Cubic Ta2CrCo from first principles

This crystal was modelled from Ta2CrRu (Fm-3m) by replacing Ru by Co.

Method
The geometry is from r2SCAN (our DFT code, 500 eV cutoff) under symmetry constraints. Values from the hybrid HSE06 (our DFT code) and PBEsol (our DFT code) follow a separate relaxation.

Computing times, on virtual CPUs of a shared AMD EPYC server
Method | k-points | One run
r2SCAN (our DFT code) | 10×10×10 | 33 s on 1 CPU
r2SCAN (GPAW) | 10×10×10 | not given
PBEsol (our DFT code) | 10×10×10 | 24 s on 1 CPU
r2SCAN+SOC (VASP) | 10×10×10 | not given
LAK (VASP) | 10×10×10 | not given
HSE06 (our DFT code) | 8×8×8 | 29 s on 6 CPUs
PBEsol+DMFT (w2dynamics) | 18×18×18 | not given
One run is the wall time to compute the 4-atom cell from scratch, at fixed geometry with those k-points, plus any analysis of its bands, orbitals and charges, which differs between methods. DMFT's k-points and times are for primitive cells, which can have fewer atoms, and one run covers its bands and all the iterations of its loop.

r2SCAN tends to overstate a metal's moments. HSE06 tends to make a metal's bands too wide and its moments too large, so a GGA is often nearer to measurement. The density of states is a broadened average over interpolated bands, and can be 20% or more from the value at the Fermi level itself. The spins were started parallel, and another order may lie lower.

Structure
{"space_group": "Fm-3m (No. 225)", "abc_angstrom": [6.143, 6.143, 6.143], "angles": [90, 90, 90], "sites": [["Cr", "4a", 0, 0, 0], ["Co", "4b", 0, 0, 0.5], ["Ta", "8c", 0.25, 0.25, 0.25]]}

Properties
Formation energy (eV/atom): r2SCAN gives −0.066, HSE06 gives 0.004, PBEsol gives −0.095
Spin moment per atom (μB): r2SCAN gives 0.27, HSE06 gives 0.31, PBEsol gives 0.26
Volume per atom (Å³): r2SCAN gives 14.49, HSE06 gives 14.61, PBEsol gives 14.11
Bulk modulus (GPa): HSE06 gives 219, PBEsol gives 238
Density of states at E_F (states/eV per atom): r2SCAN gives 0.52, HSE06 gives 0.43, PBEsol gives 0.69
Shear modulus (GPa): HSE06 gives 99, PBEsol gives 89

It has no band gap in r2SCAN, and the states at the Fermi level are mainly Ta d and Cr d. It has none in HSE06 either. LDA in the program VASP disagrees on the density of states at E_F, giving 0.92 states/eV per atom. All-electron LDA in the program Elk disagrees on the density of states at E_F, giving 0.89 states/eV per atom. RPA@PBEsol in the program VASP has no result, as its orbitals don't keep the cell's spin state. Dynamical mean-field theory (PBEsol+DMFT in w2dynamics; U = 7.3 eV and J = 0.88 eV on Co d; U = 4.5 eV and J = 0.7 eV on Cr d) describes the paramagnet at 600 K. Such results depend on U and J. The paramagnet is a metal whose quasiparticles are damped, so its mass enhancement is rough. It has a mass enhancement of 1.8 and no large unscreened d moment.

Stability
At 0 K, r2SCAN finds no imaginary vibration at the zone centre.